Relaxed structures: Fe2PCl

The amount of Si in a sheet of Fe2PCl was varied, by putting it in place of one P atom in cells of 36 and 16 atoms. In each cell the atoms and the in-plane lattice relaxed.

Si substituting for P in a sheet of Fe2PCl, 11.1% Si, spin-polarized, relaxed in PBEsol (GPAW):
36
Lattice="10.2895 0 0 0 10.2895 0 0 0 16.413" pbc="T T F"
Cl 1.71 1.71 6.57
Cl 5.145 1.728 6.577
Cl 8.579 1.71 6.57
Cl 1.728 5.145 6.577
Cl 5.145 5.145 6.559
Cl 8.562 5.145 6.577
Cl 1.71 8.579 6.57
Cl 5.145 8.562 6.577
Cl 8.579 8.579 6.57
Fe 1.758 0 8.211
Fe 5.145 0 8.238
Fe 8.532 0 8.211
Fe 0 1.758 8.211
Fe 0 5.145 8.238
Fe 0 8.532 8.211
Fe 3.44 1.731 8.27
Fe 6.85 1.731 8.27
Fe 1.731 3.44 8.27
Fe 5.145 3.441 8.268
Fe 8.559 3.44 8.27
Fe 3.441 5.145 8.268
Fe 6.849 5.145 8.268
Fe 1.731 6.85 8.27
Fe 5.145 6.849 8.268
Fe 8.559 6.85 8.27
Fe 3.44 8.559 8.27
Fe 6.85 8.559 8.27
Si 0 0 9.689
P 3.45 0 9.756
P 6.839 0 9.756
P 3.437 3.437 9.782
P 6.853 3.437 9.782
P 0 3.45 9.756
P 0 6.839 9.756
P 3.437 6.853 9.782
P 6.853 6.853 9.782

Si substituting for P in a sheet of Fe2PCl, 25% Si, spin-polarized, relaxed in PBEsol (GPAW):
16
Lattice="6.8665 0 0 0 6.8665 0 0 0 16.413" pbc="T T F"
Cl 1.716 1.716 6.582
Cl 5.151 1.716 6.582
Cl 1.716 5.151 6.582
Cl 5.151 5.151 6.582
Fe 1.752 0 8.214
Fe 5.115 0 8.214
Fe 0 1.752 8.214
Fe 0 5.115 8.214
Fe 3.433 1.73 8.282
Fe 1.73 3.433 8.282
Fe 5.137 3.433 8.282
Fe 3.433 5.137 8.282
Si 0 0 9.708
P 3.433 0 9.765
P 0 3.433 9.765
P 3.433 3.433 9.797
